Relaxed structures: BiBr3

The amount of Ti in a sheet of BiBr3 was varied, by putting it in place of one Bi atom in cells of 32 and 16 atoms. In each cell the atoms and the in-plane lattice relaxed.

Ti substituting for Bi in a sheet of BiBr3, 12.5% Ti, spin-polarized, relaxed in PBE (GPAW):
32
Lattice="14.6378 0 0 -7.3189 12.6767 0 0 0 16.3652" pbc="T T F"
Br 12.021 0.006 6.497
Br 8.615 2.256 6.495
Br -2.277 4.035 6.484
Br 1.057 6.333 6.495
Br 8.292 6.293 6.484
Br 4.974 8.602 6.497
Br -2.355 8.687 6.484
Br -6.013 10.426 6.495
Br 1.303 10.407 6.497
Br 4.631 0.233 6.649
Br 1.546 2.211 6.649
Br 4.801 3.894 6.649
Ti 3.659 2.113 8.183
Bi 10.978 2.125 8.183
Bi 0.079 4.18 8.183
Bi 7.24 4.18 8.183
Bi -0.01 8.445 8.183
Bi 7.329 8.445 8.183
Bi 3.659 10.564 8.183
Bi -3.659 10.655 8.183
Br 2.688 0.233 9.716
Br 5.773 2.211 9.716
Br 2.518 3.894 9.716
Br 9.936 0.006 9.868
Br -1.296 2.256 9.87
Br 9.596 4.035 9.882
Br -0.973 6.293 9.882
Br 6.261 6.333 9.87
Br 2.345 8.602 9.868
Br -4.963 8.687 9.882
Br -1.306 10.426 9.87
Br 6.016 10.407 9.868
